PbMoO3Se (Amm2)

PbMoO3Se was built from PbRuO3S (Amm2; itself made from RuO2 by substitution) by replacing S by Se, then replacing Ru by Mo.

Method
We optimised the atoms and lattice with plane-wave PBEsol in VASP, keeping the symmetry. For comparison we relaxed it with the machine-learned potential MACE-MPA-0.

Computing times, on virtual CPUs of a shared server
Method | k-points | One run
PBEsol (VASP) | 11×8×8 | 2.8 min on 6 CPUs
MACE-MPA-0 | n/a | under 1 s on 1 CPU
One run is the wall time to compute the 6-atom cell from scratch, at fixed geometry with those k-points, plus any analysis of its bands, orbitals and charges, which differs between methods.

The cell's proportions changed by 23% as it relaxed. A machine-learned potential finds that this structure, once disturbed, distorts and gains at least 52 meV per atom. The density of states is a broadened average over interpolated bands, and can be 20% or more from the value at the Fermi level itself. PBEsol often misses the gap of magnetic compounds like this one. The spins were started parallel, and another order may lie lower.

Properties
Method | Formation energy (eV/atom) | Spin moment per atom (μB) | Volume per atom (Å³) | Density of states at E_F (states/eV per atom)
PBEsol | −1.261 | 0.03 | 18.11 | 0.22
MACE-MPA-0 | n/a | n/a | 21.03 | n/a

It has no band gap in PBEsol, and the states at the Fermi level are mainly Mo d.

Stability
At 0 K, MACE-MPA-0 finds it unstable, with imaginary vibration at the zone centre (down to 76i cm⁻¹).

Structure
The crystal is orthorhombic (Amm2). Its primitive cell in extended XYZ format, in Å:
6
Lattice="3.2861 0 0 0 3.2245 5.1273 0 -3.2245 5.1273" pbc="T T T"
O 1.643 0 8.884
O 0 1.371 4.799
O 0 -1.371 4.799
Se 1.643 0 1.676
Mo 0 0 9.86
Pb 1.643 0 5.873